Relaxed structures: BaFI

In BaFI, every Ba atom was replaced by Sr or Pb. Each began in the structure of BaFI, and the atoms and the lattice relaxed within its symmetry.

BaFI (P4/nmm), relaxed in PBEsol (Quantum ESPRESSO):
{"group": "P4/nmm", "origin": 2, "cell": {"a": 4.613, "c": 7.897}, "sites": [["Ba", "2c", 0.25, 0.25, 0.8285], ["F", "2a", 0.25, 0.75, 0], ["I", "2c", 0.25, 0.25, 0.351]]}

BaFI (P4/nmm), relaxed in rev-vdW-DF2 (CP2K):
{"group": "P4/nmm", "origin": 2, "cell": {"a": 4.676, "c": 7.97}, "sites": [["Ba", "2c", 0.25, 0.25, 0.8294], ["F", "2a", 0.25, 0.75, 0], ["I", "2c", 0.25, 0.25, 0.3491]]}

SrFI (P4/nmm), relaxed in PBEsol (Quantum ESPRESSO):
{"group": "P4/nmm", "origin": 2, "cell": {"a": 4.203, "c": 8.892}, "sites": [["F", "2a", 0.25, 0.75, 0], ["I", "2c", 0.25, 0.25, 0.3307], ["Sr", "2c", 0.25, 0.25, 0.8504]]}

SrFI (P4/nmm), relaxed in LDA (ABINIT):
{"group": "P4/nmm", "origin": 2, "cell": {"a": 4.158, "c": 8.498}, "sites": [["F", "2a", 0.25, 0.75, 0], ["I", "2c", 0.25, 0.25, 0.3369], ["Sr", "2c", 0.25, 0.25, 0.8473]]}

SrFI (P4/nmm), relaxed in rev-vdW-DF2 (CP2K):
{"group": "P4/nmm", "origin": 2, "cell": {"a": 4.272, "c": 8.84}, "sites": [["F", "2a", 0.25, 0.75, 0], ["I", "2c", 0.25, 0.25, 0.3331], ["Sr", "2c", 0.25, 0.25, 0.8488]]}

PbFI (P4/nmm), relaxed in PBEsol (Quantum ESPRESSO):
{"group": "P4/nmm", "origin": 2, "cell": {"a": 4.16, "c": 9.078}, "sites": [["F", "2a", 0.25, 0.75, 0], ["I", "2c", 0.25, 0.25, 0.3329], ["Pb", "2c", 0.25, 0.25, 0.8398]]}

PbFI (P4/nmm), relaxed in LDA (ABINIT):
{"group": "P4/nmm", "origin": 2, "cell": {"a": 4.13, "c": 8.697}, "sites": [["F", "2a", 0.25, 0.75, 0], ["I", "2c", 0.25, 0.25, 0.3396], ["Pb", "2c", 0.25, 0.25, 0.8359]]}

PbFI (P4/nmm), relaxed in rev-vdW-DF2 (CP2K):
{"group": "P4/nmm", "origin": 2, "cell": {"a": 4.282, "c": 9.002}, "sites": [["F", "2a", 0.25, 0.75, 0], ["I", "2c", 0.25, 0.25, 0.3378], ["Pb", "2c", 0.25, 0.25, 0.8381]]}

SrFI (P4/nmm), held on the lattice of BaFI, relaxed in PBEsol (Quantum ESPRESSO) (doubtful):
{"group": "P4/nmm", "origin": 2, "cell": {"a": 4.613, "c": 7.897}, "sites": [["F", "2a", 0.25, 0.75, 0], ["I", "2c", 0.25, 0.25, 0.3276], ["Sr", "2c", 0.25, 0.25, 0.8569]]}

SrFI (P4/nmm), held on the lattice of BaFI, relaxed in LDA (ABINIT):
{"group": "P4/nmm", "origin": 2, "cell": {"a": 4.564, "c": 7.695}, "sites": [["F", "2a", 0.25, 0.75, 0], ["I", "2c", 0.25, 0.25, 0.3293], ["Sr", "2c", 0.25, 0.25, 0.8569]]}

SrFI (P4/nmm), held on the lattice of BaFI, relaxed in rev-vdW-DF2 (CP2K):
{"group": "P4/nmm", "origin": 2, "cell": {"a": 4.675, "c": 7.975}, "sites": [["F", "2a", 0.25, 0.75, 0], ["I", "2c", 0.25, 0.25, 0.3286], ["Sr", "2c", 0.25, 0.25, 0.8554]]}
